Relaxed structures: In2Al3PAs4

In In2Al3PAs4, one As atom in 12 (site 1 of 2) was replaced by Si, Ge or Sb. All runs used one cell of 30 atoms, in which the atoms and the lattice relaxed.

Si substituting for As (site 1 of 2) in In2Al3PAs4 (I-4m2), 1 in 12, relaxed in r2SCAN:
30
Lattice="-4.0678 4.095 0 4.0646 8.1868 0 -2.0339 2.0475 -14.6762" pbc="T T T"
As -0.003 6.123 -13.283
As -4.067 6.16 -13.283
As -0.003 10.235 -13.271
In -4.074 4.103 -11.659
In 0.004 8.18 -11.659
In -4.069 8.189 -11.635
As -2.044 4.094 -10.016
As -2.026 8.189 -10.016
As -2.037 12.282 -10.016
Al -2.035 6.141 -8.648
Al -2.03 10.237 -8.646
Al 2.025 10.233 -8.646
P -4.07 6.145 -7.345
P 0 6.138 -7.345
P -0.003 10.235 -7.336
Al -4.067 4.101 -6.042
Al -0.001 4.094 -6.043
Al -0.003 8.182 -6.042
As -2.031 4.086 -4.66
As -2.039 8.196 -4.66
As 2.031 8.187 -4.669
In -2.035 6.141 -3.042
In 2.126 6.151 -3.022
In 1.936 10.224 -3.022
As -0.02 2.056 -1.39
As 0.018 6.132 -1.39
Si -0.003 10.235 -1.329
Al -0.001 4.094 -0.002
Al 0.004 8.189 -0.006
Al 4.059 8.185 -0.006

Si substituting for As (site 1 of 2) in In2Al3PAs4 (I-4m2), 1 in 12, relaxed in PBEsol:
30
Lattice="-4.0627 4.0845 0 4.059 8.1654 0 -2.0313 2.0423 -14.6329" pbc="T T T"
As -4.063 6.146 -13.242
As -0.002 6.105 -13.242
As -0.003 10.208 -13.231
In -4.07 4.094 -11.625
In -4.064 8.168 -11.596
In 0.004 8.157 -11.625
As -2.043 4.083 -9.989
As -2.022 8.168 -9.989
As -2.034 12.251 -9.99
Al -2.033 6.126 -8.619
Al -2.027 10.211 -8.617
Al 2.021 10.206 -8.617
P -4.065 6.129 -7.323
P 0 6.122 -7.323
P -0.003 10.208 -7.312
Al -4.061 4.091 -6.024
Al -0.001 4.083 -6.027
Al -0.004 8.16 -6.024
As 2.028 8.166 -4.651
As -2.028 4.075 -4.642
As -2.037 8.176 -4.642
In -2.033 6.126 -3.031
In 2.126 6.135 -3.01
In 1.93 10.197 -3.01
As -0.023 2.05 -1.396
As 0.021 6.117 -1.396
Si -0.003 10.208 -1.33
Al -0.001 4.083 -0.005
Al 0.003 8.167 -0.008
Al 4.053 8.165 -0.008

Ge substituting for As (site 1 of 2) in In2Al3PAs4 (I-4m2), 1 in 12, relaxed in r2SCAN:
30
Lattice="-4.0584 4.1127 0 4.0576 8.2244 0 -2.0292 2.0563 -14.6765" pbc="T T T"
Al -2.036 2.08 -14.672
Al -2.023 10.258 -14.672
As -0.004 6.145 -13.272
As -4.055 6.192 -13.272
As -0.001 10.281 -13.256
In -4.069 4.124 -11.663
In 0.01 8.213 -11.663
In -4.059 8.225 -11.632
As -2.042 4.112 -10.013
As -2.017 8.225 -10.013
As -2.03 12.337 -10.011
Al -2.029 6.169 -8.654
Al -2.022 10.281 -8.652
Al 2.021 10.281 -8.652
P -4.061 6.173 -7.347
P 0.002 6.164 -7.347
P -0.001 10.281 -7.335
Al -4.056 4.122 -6.053
Al 0 4.112 -6.051
Al -0.003 8.215 -6.053
As -2.027 4.114 -4.662
As -2.032 8.224 -4.662
As 2.028 8.225 -4.676
In 2.118 6.175 -3.051
In 1.939 10.274 -3.051
In -2.029 6.169 -3.042
As -0.03 2.074 -1.384
As 0.03 6.151 -1.384
Ge -0.001 10.281 -1.289
Al 0 4.112 0

Ge substituting for As (site 1 of 2) in In2Al3PAs4 (I-4m2), 1 in 12, relaxed in PBEsol:
30
Lattice="-4.0577 4.0982 0 4.0561 8.1947 0 -2.0289 2.0491 -14.631" pbc="T T T"
Al -2.036 2.077 -14.627
Al -2.022 10.217 -14.627
As -0.004 6.121 -13.232
As -4.055 6.172 -13.232
As -0.001 10.244 -13.214
In -4.069 4.112 -11.624
In -4.058 8.196 -11.589
In 0.01 8.182 -11.624
As -2.044 4.097 -9.985
As -2.015 8.196 -9.985
As -2.03 12.293 -9.983
Al -2.029 6.147 -8.621
Al -2.021 10.245 -8.619
Al 2.019 10.243 -8.619
P 0.003 6.142 -7.325
P -4.061 6.152 -7.325
P -0.001 10.244 -7.31
Al -4.055 4.107 -6.033
Al -0.001 4.098 -6.033
Al -0.004 8.186 -6.033
As 2.028 8.195 -4.661
As -2.026 4.097 -4.645
As -2.033 8.196 -4.645
In -2.029 6.147 -3.029
In 2.121 6.155 -3.035
In 1.934 10.235 -3.035
As -0.031 2.065 -1.395
As 0.03 6.13 -1.395
Ge -0.001 10.244 -1.294
Al -0.001 4.098 -0.005

Sb substituting for As (site 1 of 2) in In2Al3PAs4 (I-4m2), 1 in 12, relaxed in r2SCAN:
30
Lattice="-4.118 4.1245 0 4.1172 8.2482 0 -2.059 2.0622 -14.612" pbc="T T T"
Al -2.059 6.186 -14.609
Al -2.056 2.178 -14.53
Al -2.062 10.195 -14.53
As -4.099 6.211 -13.196
As -0.019 6.162 -13.196
As -0.001 10.311 -13.174
In -4.134 4.14 -11.583
In -4.118 8.249 -11.555
In 0.015 8.233 -11.583
As -2.072 4.123 -9.963
As -2.047 8.25 -9.963
As -2.06 12.373 -9.96
Al -2.059 6.186 -8.606
Al -2.055 10.313 -8.607
Al 2.054 10.309 -8.607
P -4.123 6.183 -7.32
P 0.004 6.19 -7.32
P -0.001 10.311 -7.319
Al -4.108 4.117 -6.032
Al 0 4.124 -6.039
Al -0.01 8.256 -6.032
As -2.045 4.15 -4.666
As -2.074 8.223 -4.666
As 2.058 8.248 -4.696
In -1.971 2.063 -3.1
In 1.971 6.185 -3.1
In -2.059 6.186 -3.003
As 0.01 2.094 -1.38
As -0.011 6.154 -1.38
Sb -0.001 10.311 -1.385

Sb substituting for As (site 1 of 2) in In2Al3PAs4 (I-4m2), 1 in 12, relaxed in PBEsol:
30
Lattice="-4.1128 4.119 0 4.1116 8.2368 0 -2.0564 2.0595 -14.5509" pbc="T T T"
Al -2.054 2.176 -14.468
Al -2.06 10.18 -14.468
As -4.093 6.203 -13.137
As -0.021 6.153 -13.137
As -0.001 10.296 -13.114
In -4.129 4.135 -11.534
In -4.113 8.238 -11.503
In 0.016 8.221 -11.534
As -2.071 4.117 -9.922
As -2.043 8.239 -9.922
As -2.057 12.356 -9.919
Al -2.057 6.178 -8.566
Al -2.052 10.299 -8.568
Al 2.05 10.294 -8.568
P -4.118 6.175 -7.289
P 0.004 6.181 -7.289
P -0.001 10.296 -7.287
Al -4.102 4.112 -6.01
Al 0 4.119 -6.017
Al -0.011 8.244 -6.01
As 2.055 8.237 -4.677
As -2.042 4.147 -4.644
As -2.071 8.209 -4.644
In -1.972 2.06 -3.09
In 1.971 6.177 -3.09
In -2.057 6.178 -2.99
As 0.007 2.091 -1.382
As -0.008 6.147 -1.382
Sb -0.001 10.296 -1.379
Al 0 4.119 0.001
